Relaxed structures: TiCo2Ge

Biaxial strain was applied to TiCo2Ge in the (110) plane. Positive strain is tensile. The atoms and the rest of the lattice relaxed, so that the only stress is the imposed one.

TiCo2Ge (Fm-3m), spin-polarized, relaxed in LDA (VASP):
{"group": "Fm-3m", "cell": {"a": 5.712}, "sites": [["Co", "8c", 0.25, 0.25, 0.25], ["Ge", "4b", 0, 0, 0.5], ["Ti", "4a", 0, 0, 0]]}

TiCo2Ge (Fm-3m), -1% biaxial strain in the (110) plane, spin-polarized, relaxed in r2SCAN (our DFT code):
{"group": "Immm", "cell": {"a": 4.063, "b": 4.132, "c": 5.746}, "sites": [["Co", "4j", 0, 0.5, 0.2497], ["Ge", "2c", 0, 0, 0.5], ["Ti", "2a", 0, 0, 0]]}

TiCo2Ge (Fm-3m), -1% biaxial strain in the (110) plane, spin-polarized, relaxed in PBEsol (our DFT code):
{"group": "Immm", "cell": {"a": 4.036, "b": 4.109, "c": 5.708}, "sites": [["Co", "4j", 0, 0.5, 0.2497], ["Ge", "2c", 0, 0, 0.5], ["Ti", "2a", 0, 0, 0]]}

TiCo2Ge (Fm-3m), -1% biaxial strain in the (110) plane, spin-polarized, relaxed in LDA (VASP) (doubtful):
{"group": "Immm", "cell": {"a": 3.998, "b": 4.078, "c": 5.655}, "sites": [["Co", "4j", 0, 0.5, 0.2496], ["Ge", "2c", 0, 0, 0.5], ["Ti", "2a", 0, 0, 0]]}

TiCo2Ge (Fm-3m), +1% biaxial strain in the (110) plane, spin-polarized, relaxed in r2SCAN (our DFT code):
{"group": "Immm", "cell": {"a": 4.076, "b": 4.145, "c": 5.862}, "sites": [["Co", "4j", 0, 0.5, 0.2496], ["Ge", "2c", 0, 0, 0.5], ["Ti", "2a", 0, 0, 0]]}

TiCo2Ge (Fm-3m), +1% biaxial strain in the (110) plane, spin-polarized, relaxed in PBEsol (our DFT code):
{"group": "Immm", "cell": {"a": 4.045, "b": 4.118, "c": 5.823}, "sites": [["Co", "4j", 0, 0.5, 0.2496], ["Ge", "2c", 0, 0, 0.5], ["Ti", "2a", 0, 0, 0]]}

TiCo2Ge (Fm-3m), +1% biaxial strain in the (110) plane, spin-polarized, relaxed in LDA (VASP):
{"group": "Immm", "cell": {"a": 4.0, "b": 4.079, "c": 5.769}, "sites": [["Co", "4j", 0, 0.5, 0.2495], ["Ge", "2c", 0, 0, 0.5], ["Ti", "2a", 0, 0, 0]]}

TiCo2Ge (Fm-3m), +2% biaxial strain in the (110) plane, spin-polarized, relaxed in r2SCAN (our DFT code):
{"group": "Immm", "cell": {"a": 4.047, "b": 4.186, "c": 5.92}, "sites": [["Co", "4j", 0, 0.5, 0.2491], ["Ge", "2c", 0, 0, 0.5], ["Ti", "2a", 0, 0, 0]]}

TiCo2Ge (Fm-3m), +2% biaxial strain in the (110) plane, spin-polarized, relaxed in PBEsol (our DFT code):
{"group": "Immm", "cell": {"a": 4.013, "b": 4.158, "c": 5.881}, "sites": [["Co", "4j", 0, 0.5, 0.249], ["Ge", "2c", 0, 0, 0.5], ["Ti", "2a", 0, 0, 0]]}

TiCo2Ge (Fm-3m), +2% biaxial strain in the (110) plane, spin-polarized, relaxed in LDA (VASP):
{"group": "Immm", "cell": {"a": 3.959, "b": 4.12, "c": 5.826}, "sites": [["Co", "4j", 0, 0.5, 0.2487], ["Ge", "2c", 0, 0, 0.5], ["Ti", "2a", 0, 0, 0]]}

TiCo2Ge (Fm-3m), +2% biaxial strain in the (110) plane, other dimensions held, spin-polarized, relaxed in r2SCAN (our DFT code):
{"group": "Immm", "cell": {"a": 4.104, "b": 4.186, "c": 5.92}, "sites": [["Co", "4j", 0, 0.5, 0.2495], ["Ge", "2c", 0, 0, 0.5], ["Ti", "2a", 0, 0, 0]]}

TiCo2Ge (Fm-3m), +2% biaxial strain in the (110) plane, other dimensions held, spin-polarized, relaxed in PBEsol (our DFT code):
{"group": "Immm", "cell": {"a": 4.077, "b": 4.158, "c": 5.881}, "sites": [["Co", "4j", 0, 0.5, 0.2495], ["Ge", "2c", 0, 0, 0.5], ["Ti", "2a", 0, 0, 0]]}

TiCo2Ge (Fm-3m), +2% biaxial strain in the (110) plane, other dimensions held, spin-polarized, relaxed in LDA (VASP):
{"group": "Immm", "cell": {"a": 4.039, "b": 4.12, "c": 5.826}, "sites": [["Co", "4j", 0, 0.5, 0.2494], ["Ge", "2c", 0, 0, 0.5], ["Ti", "2a", 0, 0, 0]]}
